Relaxed structures: InGaSb2

One point defect at a time was put into InGaSb2: Sb-on-Ga antisite; Sb vacancy (next to 1 Ga and 3 In). The perfect cell has 28 atoms. Its lattice was held, and the atoms relaxed.

A neutral Sb-on-Ga antisite in InGaSb2 (R3m), 28-atom cell, relaxed in PBEsol (VASP):
{"group": "R3", "cell": {"a": 11.821, "c": 21.936}, "sites": [["Ga", "9b", 0.0365, 0.8074, 0.5253], ["Ga", "9b", 0.1451, 0.4363, 0.8561], ["In", "3a", 0, 0, 0.3584], ["In", "9b", 0.0499, 0.8063, 0.0236], ["In", "9b", 0.1407, 0.4256, 0.359], ["Sb", "3a", 0, 0, 0.4863], ["Sb", "3a", 0, 0, 0.8514], ["Sb", "3a", 0, 0, 0.9818], ["Sb", "9b", 0.0441, 0.8083, 0.1518], ["Sb", "9b", 0.047, 0.8114, 0.6457], ["Sb", "9b", 0.1225, 0.3998, 0.4863], ["Sb", "9b", 0.1436, 0.4311, 0.9762]]}

A neutral Sb vacancy (next to 1 Ga and 3 In) in InGaSb2 (R3m), 28-atom cell, relaxed in PBEsol (VASP):
{"group": "R3", "cell": {"a": 11.821, "c": 21.936}, "sites": [["Ga", "3a", 0, 0, 0.9778], ["Ga", "9b", 0.0458, 0.8056, 0.6666], ["Ga", "9b", 0.1468, 0.431, 0.0048], ["In", "3a", 0, 0, 0.5027], ["In", "9b", 0.0329, 0.8563, 0.1666], ["In", "9b", 0.1484, 0.4231, 0.4968], ["Sb", "3a", 0, 0, 0.6322], ["Sb", "9b", 0.0484, 0.8147, 0.2959], ["Sb", "9b", 0.0614, 0.8042, 0.7882], ["Sb", "9b", 0.1375, 0.424, 0.6278], ["Sb", "9b", 0.147, 0.4123, 0.1255]]}
